Relaxed structures: WB2

In WB2, every B atom was replaced by C, N or Al. Each began in the structure of WB2, and the atoms and the lattice relaxed within its symmetry.

WB2 (R-3m), relaxed in r2SCAN (our DFT code):
{"group": "R-3m", "cell": {"a": 2.928, "c": 11.56}, "sites": [["B", "6c", 0, 0, 0.1945], ["W", "3a", 0, 0, 0]]}

WB2 (R-3m), relaxed in PBEsol (our DFT code):
{"group": "R-3m", "cell": {"a": 2.915, "c": 11.545}, "sites": [["B", "6c", 0, 0, 0.1948], ["W", "3a", 0, 0, 0]]}

WB2 (R-3m), relaxed in optB86b-vdW (VASP):
{"group": "R-3m", "cell": {"a": 2.927, "c": 11.61}, "sites": [["B", "6c", 0, 0, 0.1946], ["W", "3a", 0, 0, 0]]}

WB2 (R-3m), relaxed in BEEF-vdW (VASP):
{"group": "R-3m", "cell": {"a": 2.934, "c": 11.627}, "sites": [["B", "6c", 0, 0, 0.1943], ["W", "3a", 0, 0, 0]]}

WB2 (R-3m), relaxed in r2SCAN+SOC (our DFT code):
{"group": "R-3m", "cell": {"a": 2.929, "c": 11.552}, "sites": [["B", "6c", 0, 0, 0.1944], ["W", "3a", 0, 0, 0]]}

WB2 (R-3m), relaxed in HSE03 (our DFT code):
{"group": "R-3m", "cell": {"a": 2.92, "c": 11.536}, "sites": [["B", "6c", 0, 0, 0.1946], ["W", "3a", 0, 0, 0]]}

WB2 (R-3m), relaxed in HSE06 (our DFT code):
{"group": "R-3m", "cell": {"a": 2.919, "c": 11.529}, "sites": [["B", "6c", 0, 0, 0.1946], ["W", "3a", 0, 0, 0]]}

WC2 (R-3m), unstable to distortion according to a learned potential, relaxed in r2SCAN (our DFT code):
{"group": "R-3m", "cell": {"a": 2.727, "c": 11.946}, "sites": [["C", "6c", 0, 0, 0.1911], ["W", "3a", 0, 0, 0]]}

WC2 (R-3m), unstable to distortion according to a learned potential, relaxed in PBEsol (our DFT code):
{"group": "R-3m", "cell": {"a": 2.733, "c": 11.735}, "sites": [["C", "6c", 0, 0, 0.1924], ["W", "3a", 0, 0, 0]]}

WC2 (R-3m), unstable to distortion according to a learned potential, relaxed in optB86b-vdW (VASP):
{"group": "R-3m", "cell": {"a": 2.741, "c": 11.903}, "sites": [["C", "6c", 0, 0, 0.1919], ["W", "3a", 0, 0, 0]]}

WC2 (R-3m), unstable to distortion according to a learned potential, relaxed in r2SCAN+SOC (our DFT code):
{"group": "R-3m", "cell": {"a": 2.725, "c": 11.972}, "sites": [["C", "6c", 0, 0, 0.1909], ["W", "3a", 0, 0, 0]]}

WC2 (R-3m), unstable to distortion according to a learned potential, relaxed in HSE03 (our DFT code):
{"group": "R-3m", "cell": {"a": 2.716, "c": 11.863}, "sites": [["C", "6c", 0, 0, 0.1911], ["W", "3a", 0, 0, 0]]}

WC2 (R-3m), unstable to distortion according to a learned potential, relaxed in HSE06 (our DFT code):
{"group": "R-3m", "cell": {"a": 2.715, "c": 11.853}, "sites": [["C", "6c", 0, 0, 0.1911], ["W", "3a", 0, 0, 0]]}

WC2 (R-3m), unstable to distortion according to a learned potential, relaxed in LDA (SIESTA):
{"group": "R-3m", "cell": {"a": 2.726, "c": 11.661}, "sites": [["C", "6c", 0, 0, 0.1926], ["W", "3a", 0, 0, 0]]}

WN2 (R-3m), unstable to distortion according to a learned potential, relaxed in r2SCAN (our DFT code) (doubtful):
{"group": "R-3m", "cell": {"a": 3.324, "c": 9.185}, "sites": [["N", "6c", 0, 0, 0.2421], ["W", "3a", 0, 0, 0]]}

WN2 (R-3m), unstable to distortion according to a learned potential, relaxed in PBEsol (our DFT code):
{"group": "R-3m", "cell": {"a": 3.289, "c": 9.265}, "sites": [["N", "6c", 0, 0, 0.2399], ["W", "3a", 0, 0, 0]]}

WN2 (R-3m), unstable to distortion according to a learned potential, relaxed in optB86b-vdW (VASP):
{"group": "R-3m", "cell": {"a": 3.313, "c": 9.324}, "sites": [["N", "6c", 0, 0, 0.2401], ["W", "3a", 0, 0, 0]]}

WN2 (R-3m), unstable to distortion according to a learned potential, relaxed in BEEF-vdW (VASP):
{"group": "R-3m", "cell": {"a": 3.339, "c": 9.336}, "sites": [["N", "6c", 0, 0, 0.2416], ["W", "3a", 0, 0, 0]]}

WN2 (R-3m), unstable to distortion according to a learned potential, relaxed in r2SCAN+SOC (our DFT code):
{"group": "R-3m", "cell": {"a": 3.329, "c": 9.16}, "sites": [["N", "6c", 0, 0, 0.2424], ["W", "3a", 0, 0, 0]]}

WN2 (R-3m), unstable to distortion according to a learned potential, relaxed in HSE03 (our DFT code):
{"group": "R-3m", "cell": {"a": 3.305, "c": 9.164}, "sites": [["N", "6c", 0, 0, 0.2417], ["W", "3a", 0, 0, 0]]}

WN2 (R-3m), unstable to distortion according to a learned potential, relaxed in HSE06 (our DFT code):
{"group": "R-3m", "cell": {"a": 3.301, "c": 9.166}, "sites": [["N", "6c", 0, 0, 0.2417], ["W", "3a", 0, 0, 0]]}

WN2 (R-3m), unstable to distortion according to a learned potential, relaxed in LDA (SIESTA):
{"group": "R-3m", "cell": {"a": 3.28, "c": 9.201}, "sites": [["N", "6c", 0, 0, 0.2398], ["W", "3a", 0, 0, 0]]}

WC2 (R-3m), held on the lattice of WB2, relaxed in r2SCAN (our DFT code):
{"group": "R-3m", "cell": {"a": 2.928, "c": 11.56}, "sites": [["C", "6c", 0, 0, 0.1978], ["W", "3a", 0, 0, 0]]}

WC2 (R-3m), held on the lattice of WB2, relaxed in PBEsol (our DFT code):
{"group": "R-3m", "cell": {"a": 2.915, "c": 11.545}, "sites": [["C", "6c", 0, 0, 0.1975], ["W", "3a", 0, 0, 0]]}

WC2 (R-3m), held on the lattice of WB2, relaxed in optB86b-vdW (VASP):
{"group": "R-3m", "cell": {"a": 2.927, "c": 11.61}, "sites": [["C", "6c", 0, 0, 0.1978], ["W", "3a", 0, 0, 0]]}

WC2 (R-3m), held on the lattice of WB2, relaxed in r2SCAN+SOC (our DFT code):
{"group": "R-3m", "cell": {"a": 2.929, "c": 11.552}, "sites": [["C", "6c", 0, 0, 0.1978], ["W", "3a", 0, 0, 0]]}

WC2 (R-3m), held on the lattice of WB2, relaxed in HSE03 (our DFT code):
{"group": "R-3m", "cell": {"a": 2.92, "c": 11.536}, "sites": [["C", "6c", 0, 0, 0.1968], ["W", "3a", 0, 0, 0]]}

WC2 (R-3m), held on the lattice of WB2, relaxed in HSE06 (our DFT code):
{"group": "R-3m", "cell": {"a": 2.919, "c": 11.529}, "sites": [["C", "6c", 0, 0, 0.1968], ["W", "3a", 0, 0, 0]]}

WC2 (R-3m), held on the lattice of WB2, relaxed in LDA (SIESTA):
{"group": "R-3m", "cell": {"a": 2.902, "c": 11.46}, "sites": [["C", "6c", 0, 0, 0.1977], ["W", "3a", 0, 0, 0]]}
